Relaxed structures: NaIO3

One point defect at a time was put into NaIO3: O vacancy (site 2 of 2); Na vacancy. The perfect cell has 40 atoms. Its lattice was held, and the atoms relaxed.

NaIO3 (Pnma), relaxed in HSE06:
{"group": "Pnma", "cell": {"a": 6.448, "b": 8.19, "c": 5.773}, "sites": [["I", "4c", 0.0142, 0.25, 0.4893], ["Na", "4a", 0, 0, 0], ["O", "4c", 0.0954, 0.25, 0.7867], ["O", "8d", 0.1642, 0.0852, 0.3665]]}

NaIO3 (Pnma), relaxed in PBEsol:
{"group": "Pnma", "cell": {"a": 6.383, "b": 7.827, "c": 5.81}, "sites": [["I", "4c", 0.006, 0.25, 0.493], ["Na", "4a", 0, 0, 0], ["O", "4c", 0.1019, 0.25, 0.7876], ["O", "8d", 0.1614, 0.0778, 0.3623]]}

NaIO3 (Pnma), relaxed in r2SCAN:
{"group": "Pnma", "cell": {"a": 6.401, "b": 8.065, "c": 5.727}, "sites": [["I", "4c", 0.0108, 0.25, 0.4887], ["Na", "4a", 0, 0, 0], ["O", "4c", 0.0937, 0.25, 0.7903], ["O", "8d", 0.1653, 0.0823, 0.3643]]}

NaIO3 (Pnma), relaxed in r2SCAN+D3(BJ):
{"group": "Pnma", "cell": {"a": 6.345, "b": 7.949, "c": 5.699}, "sites": [["I", "4c", 0.0079, 0.25, 0.4888], ["Na", "4a", 0, 0, 0], ["O", "4c", 0.0933, 0.25, 0.7911], ["O", "8d", 0.1649, 0.0806, 0.3633]]}

A neutral O vacancy (site 2 of 2) in NaIO3 (Pnma), 40-atom cell, relaxed in HSE06:
39
Lattice="-6.4483 0 -5.7728 6.4483 0 -5.7728 0 -8.1904 -5.7728" pbc="T T T"
I 0.216 -6.214 -14.468
Na -3.089 -8.154 -14.432
O -2.686 -6.155 -13.139
O 0.636 -6.119 -12.668
Na -0.077 -4.132 -11.58
I 3.265 -6.208 -11.524
I -3.16 -6.161 -11.419
O 4.141 -4.78 -10.851
O 4.334 -7.492 -10.837
O -2.128 -7.473 -10.722
O -2.229 -4.768 -10.745
O -0.578 -2.084 -10.32
O 2.583 -1.963 -9.849
O 1.235 -7.369 -9.468
O -5.439 -4.667 -9.395
O 0.929 -4.693 -9.333
I 0.108 -6.186 -8.715
Na 3.224 -4.178 -8.665
Na -3.295 -4.077 -8.635
I -0.061 -2.175 -8.601
O -0.797 -0.638 -7.982
O 5.262 -3.324 -7.866
O -1.228 -3.314 -7.84
O -2.677 -6.177 -7.479
O 0.573 -6.172 -6.98
O 2.242 -0.728 -6.605
O 2.094 -3.422 -6.519
O -4.408 -3.277 -6.527
O -4.247 -0.586 -6.473
I 3.126 -2.11 -5.84
I -3.358 -2.009 -5.802
Na 0.058 -0.003 -5.786
Na -0.091 -4.151 -5.744
O -0.612 -2.096 -4.584
O 2.602 -2.005 -4.127
I -0.05 -2.175 -2.879
Na -2.984 -0.078 -2.838
O -0.843 -0.674 -2.226
Na -0.078 -0.077 -0.131

A neutral O vacancy (site 2 of 2) in NaIO3 (Pnma), 40-atom cell, relaxed in PBEsol:
39
Lattice="-6.3826 0 -5.8102 6.3826 0 -5.8102 0 -7.8269 -5.8102" pbc="T T T"
I 0.157 -5.996 -14.565
O -2.581 -5.879 -13.222
O 0.716 -5.869 -12.782
I 3.188 -5.999 -11.634
Na -0.129 -3.987 -11.645
I -3.174 -5.931 -11.519
O 3.945 -4.451 -10.946
O 4.398 -7.127 -10.841
O -2.328 -4.435 -10.828
O -2.018 -7.112 -10.721
O -0.63 -1.995 -10.381
O 2.48 -1.906 -9.905
O 1.311 -7.031 -9.597
O -5.492 -4.362 -9.457
O 0.778 -4.415 -9.38
I 0.057 -6.014 -8.742
Na 3.123 -4.017 -8.725
Na -3.293 -3.923 -8.682
I -0.018 -2.128 -8.672
Na -2.998 -0.002 -8.712
O -0.679 -0.498 -8.053
O 5.151 -3.151 -7.864
O -1.288 -3.115 -7.808
O -2.579 -5.911 -7.541
O 0.63 -5.92 -7.014
O -4.464 -3.114 -6.655
O 1.995 -3.284 -6.623
O 2.343 -0.611 -6.619
O -4.064 -0.468 -6.489
Na -0.161 -3.998 -5.809
I 3.146 -2.093 -5.843
I -3.284 -2.006 -5.813
Na 0.104 -0.041 -5.821
O -0.663 -2.004 -4.626
O 2.529 -1.933 -4.138
I 0.009 -2.14 -2.935
Na -2.911 -0.137 -2.863
O -0.715 -0.535 -2.27
Na -0.003 -0.129 -0.115

A neutral O vacancy (site 2 of 2) in NaIO3 (Pnma), 40-atom cell, relaxed in r2SCAN:
39
Lattice="-6.4011 0 -5.7269 6.4011 0 -5.7269 0 -8.0646 -5.7269" pbc="T T T"
I 0.198 -6.135 -14.372
Na -3.097 -8.034 -14.315
O -2.66 -6.052 -13.058
O 0.624 -6.043 -12.56
Na -0.054 -4.062 -11.489
I 3.219 -6.075 -11.422
I -3.153 -6.038 -11.331
O 4.265 -7.404 -10.741
O 4.165 -4.678 -10.741
O -2.136 -7.383 -10.633
O -2.166 -4.672 -10.643
O -0.557 -2.036 -10.253
O 2.579 -1.95 -9.758
O 1.184 -7.31 -9.4
O -5.363 -4.598 -9.351
O 0.973 -4.617 -9.295
I 0.082 -6.077 -8.652
Na 3.219 -4.095 -8.597
Na -3.254 -4.011 -8.572
I -0.039 -2.133 -8.521
O -0.857 -0.627 -7.884
O -1.181 -3.328 -7.774
O 5.25 -3.302 -7.784
O -2.669 -6.062 -7.433
O 0.568 -6.068 -6.909
O 2.167 -0.706 -6.569
O 2.112 -3.406 -6.477
O -4.341 -3.293 -6.488
O -4.255 -0.592 -6.453
I 3.126 -2.055 -5.802
I -3.305 -1.988 -5.768
Na 6.319 -0.055 -5.834
Na -0.062 -4.078 -5.699
Na 0.029 -0.004 -5.726
O -0.602 -2.047 -4.56
O 2.601 -1.976 -4.075
I -0.038 -2.109 -2.842
Na -3.024 -0.053 -2.822
O -0.903 -0.635 -2.178

A neutral O vacancy (site 2 of 2) in NaIO3 (Pnma), 40-atom cell, relaxed in r2SCAN+D3(BJ):
39
Lattice="-6.3454 0 -5.6988 6.3454 0 -5.6988 0 -7.9489 -5.6988" pbc="T T T"
I 0.183 -6.063 -14.314
Na -3.069 -7.923 -14.243
O -2.632 -5.963 -13.001
O 0.619 -5.966 -12.507
I 3.174 -5.982 -11.365
Na -0.051 -4.007 -11.434
I -3.141 -5.948 -11.281
O 4.221 -7.311 -10.684
O 4.134 -4.594 -10.678
O -2.123 -7.29 -10.578
O -2.145 -4.59 -10.584
O -0.546 -2.005 -10.205
O 2.557 -1.926 -9.707
O 1.172 -7.218 -9.361
O -5.321 -4.521 -9.312
O 0.959 -4.539 -9.256
I 0.061 -5.997 -8.607
Na 3.189 -4.033 -8.556
Na -3.227 -3.952 -8.532
I -0.02 -2.11 -8.478
O -0.85 -0.608 -7.841
O -1.168 -3.296 -7.727
O 5.206 -3.257 -7.735
O -2.648 -5.97 -7.4
O 0.563 -5.981 -6.87
O -4.295 -3.267 -6.463
O 2.144 -0.686 -6.541
O 2.102 -3.374 -6.449
O -4.217 -0.577 -6.431
I 3.118 -2.024 -5.772
Na 6.272 -0.051 -5.791
Na -0.058 -4.018 -5.672
I -3.256 -1.965 -5.74
Na 0.025 -0.007 -5.697
O -0.596 -2.011 -4.54
O 2.583 -1.949 -4.049
I -0.022 -2.071 -2.825
Na -3.017 -0.047 -2.811
O -0.899 -0.601 -2.162

A neutral Na vacancy in NaIO3 (Pnma), 40-atom cell, spin-polarized, relaxed in HSE06:
{"group": "P-1", "cell": {"a": 8.655, "b": 8.655, "c": 10.02, "alpha": 112.6, "beta": 112.6, "gamma": 96.33}, "sites": [["I", "2i", 0.1133, 0.1301, 0.7427], ["I", "2i", 0.1218, 0.6163, 0.7457], ["I", "2i", 0.3553, 0.8658, 0.2261], ["I", "2i", 0.3601, 0.3425, 0.2258], ["Na", "1c", 0, 0.5, 0], ["Na", "1d", 0.5, 0, 0], ["Na", "1e", 0.5, 0.5, 0], ["Na", "2i", 0.2602, 0.7452, 0.5003], ["Na", "2i", 0.2603, 0.26, 0.5023], ["O", "2i", 0.0374, 0.1947, 0.5824], ["O", "2i", 0.0911, 0.9713, 0.2773], ["O", "2i", 0.0967, 0.7103, 0.9289], ["O", "2i", 0.1039, 0.4413, 0.4027], ["O", "2i", 0.1854, 0.3475, 0.9113], ["O", "2i", 0.225, 0.8068, 0.7451], ["O", "2i", 0.2655, 0.6793, 0.2389], ["O", "2i", 0.3137, 0.1302, 0.0657], ["O", "2i", 0.4348, 0.0398, 0.5768], ["O", "2i", 0.447, 0.531, 0.7571], ["O", "2i", 0.4553, 0.2962, 0.3956], ["O", "2i", 0.4723, 0.7875, 0.1122]]}

A neutral Na vacancy in NaIO3 (Pnma), 40-atom cell, spin-polarized, relaxed in PBEsol:
{"group": "P-1", "cell": {"a": 8.631, "b": 8.631, "c": 9.748, "alpha": 113.66, "beta": 113.66, "gamma": 95.38}, "sites": [["I", "2i", 0.1192, 0.127, 0.7477], ["I", "2i", 0.1259, 0.6129, 0.7404], ["I", "2i", 0.3497, 0.8659, 0.2217], ["I", "2i", 0.3562, 0.3471, 0.2227], ["Na", "1c", 0, 0.5, 0], ["Na", "1d", 0.5, 0, 0], ["Na", "1e", 0.5, 0.5, 0], ["Na", "2i", 0.2607, 0.7496, 0.4994], ["Na", "2i", 0.2627, 0.2535, 0.503], ["O", "2i", 0.0364, 0.1925, 0.5791], ["O", "2i", 0.0877, 0.9656, 0.2674], ["O", "2i", 0.0929, 0.7113, 0.9302], ["O", "2i", 0.1086, 0.4486, 0.4158], ["O", "2i", 0.1962, 0.3567, 0.9222], ["O", "2i", 0.2233, 0.8104, 0.7437], ["O", "2i", 0.2701, 0.6765, 0.239], ["O", "2i", 0.2977, 0.1243, 0.0501], ["O", "2i", 0.4261, 0.041, 0.5781], ["O", "2i", 0.4421, 0.5344, 0.7568], ["O", "2i", 0.4537, 0.2934, 0.3964], ["O", "2i", 0.4656, 0.7856, 0.0977]]}

A neutral Na vacancy in NaIO3 (Pnma), 40-atom cell, spin-polarized, relaxed in r2SCAN:
{"group": "P-1", "cell": {"a": 8.589, "b": 8.589, "c": 9.891, "alpha": 112.71, "beta": 112.71, "gamma": 96.36}, "sites": [["I", "2i", 0.117, 0.1304, 0.7448], ["I", "2i", 0.1219, 0.6167, 0.7458], ["I", "2i", 0.3541, 0.868, 0.2252], ["I", "2i", 0.3594, 0.3455, 0.229], ["Na", "1c", 0, 0.5, 0], ["Na", "1d", 0.5, 0, 0], ["Na", "1e", 0.5, 0.5, 0], ["Na", "2i", 0.2583, 0.7471, 0.4995], ["Na", "2i", 0.261, 0.2575, 0.5041], ["O", "2i", 0.0334, 0.1942, 0.5801], ["O", "2i", 0.0875, 0.9744, 0.272], ["O", "2i", 0.0905, 0.7146, 0.9299], ["O", "2i", 0.1071, 0.4421, 0.4077], ["O", "2i", 0.1887, 0.3533, 0.9148], ["O", "2i", 0.2279, 0.8101, 0.746], ["O", "2i", 0.2632, 0.6797, 0.2396], ["O", "2i", 0.3096, 0.129, 0.064], ["O", "2i", 0.4284, 0.0425, 0.578], ["O", "2i", 0.4451, 0.5277, 0.7556], ["O", "2i", 0.459, 0.2963, 0.4006], ["O", "2i", 0.4675, 0.7849, 0.104]]}

A neutral Na vacancy in NaIO3 (Pnma), 40-atom cell, spin-polarized, relaxed in r2SCAN+D3(BJ):
{"group": "P-1", "cell": {"a": 8.529, "b": 8.529, "c": 9.781, "alpha": 112.91, "beta": 112.91, "gamma": 96.15}, "sites": [["I", "2i", 0.1195, 0.1295, 0.7462], ["I", "2i", 0.123, 0.6166, 0.7465], ["I", "2i", 0.3529, 0.8696, 0.2254], ["I", "2i", 0.3579, 0.3472, 0.2292], ["Na", "1c", 0, 0.5, 0], ["Na", "1d", 0.5, 0, 0], ["Na", "1e", 0.5, 0.5, 0], ["Na", "2i", 0.2577, 0.7476, 0.4994], ["Na", "2i", 0.2611, 0.2563, 0.5048], ["O", "2i", 0.0322, 0.1935, 0.5794], ["O", "2i", 0.0851, 0.9749, 0.2687], ["O", "2i", 0.089, 0.7173, 0.9317], ["O", "2i", 0.108, 0.443, 0.4096], ["O", "2i", 0.1912, 0.3558, 0.9173], ["O", "2i", 0.2287, 0.8109, 0.7464], ["O", "2i", 0.2634, 0.6801, 0.2406], ["O", "2i", 0.3056, 0.1278, 0.0614], ["O", "2i", 0.4256, 0.0423, 0.5766], ["O", "2i", 0.4446, 0.528, 0.7555], ["O", "2i", 0.4592, 0.2964, 0.4019], ["O", "2i", 0.4656, 0.7847, 0.1013]]}
